Trigonal CdMgZn2Se2S2 from first principles

CdMgZn2Se2S2 was built from CdHgZn2S4 (P3m1; itself made from ZnS by substitution) by replacing Hg by Mg, then making a 2 + 2 superlattice of S and Se (0001) planes.

Structure relaxed by PBEsol in the program VASP. Also run on that structure: the hybrid PBE0@PBE (GPAW). Relaxed separately: the machine-learned potential PET-OMat-S+D3(BJ).

Computing times, on virtual CPUs of a shared server
Method | k-points | One run
PBEsol (VASP) | 7×7×2 | not given
MS2 (GPAW) | 7×7×2 | 10 min on 4 CPUs
PBE0@PBE (GPAW) | 4×4×1 | 88 s on 2 CPUs
PET-OMat-S+D3(BJ) | n/a | under 1 s on 1 CPU
One run is the wall time to compute the 8-atom cell from scratch, at fixed geometry with those k-points, plus any analysis of its bands, orbitals and charges, which differs between methods.

The formation energy's elemental references include the S8 molecule.

data_CdMgZn2Se2S2
_symmetry_space_group_name_H-M 'P3m1'
_symmetry_Int_Tables_number 156
_cell_length_a 4.012
_cell_length_b 4.012
_cell_length_c 13.219
_cell_angle_alpha 90
_cell_angle_beta 90
_cell_angle_gamma 120
loop_
_atom_site_label
_atom_site_fract_x
_atom_site_fract_y
_atom_site_fract_z
Se1 0.3333 0.6667 0.0629
S1 0.6667 0.3333 0.5779
Se2 0 0 0.3084
S2 0 0 0.8043
Zn1 0.3333 0.6667 0.247
Zn2 0.6667 0.3333 0.7531
Cd1 0 0 0.5071
Mg1 0 0 0.9893

At 0 K, PBEsol finds no imaginary vibration at the zone centre.

Band gap (eV): PBEsol gives 1.33, PBE0@PBE gives 3.19
Formation energy (eV/atom): PBEsol gives −0.807, PET-OMat-S+D3(BJ) gives −0.840
Volume per atom (Å³): PBEsol gives 23.04, PET-OMat-S+D3(BJ) gives 23.21
Bulk modulus (GPa): PBEsol gives 61, PET-OMat-S+D3(BJ) gives 59
Harmonic-mean electron mass (m_e): PBEsol gives 0.134
Harmonic-mean hole mass (m_e): PBEsol gives 0.35

In PBEsol the gap is direct; the valence edge is mainly Se p. Local-orbital revPBE in the program SIESTA disagrees on the volume per atom, giving 25.29 Å³.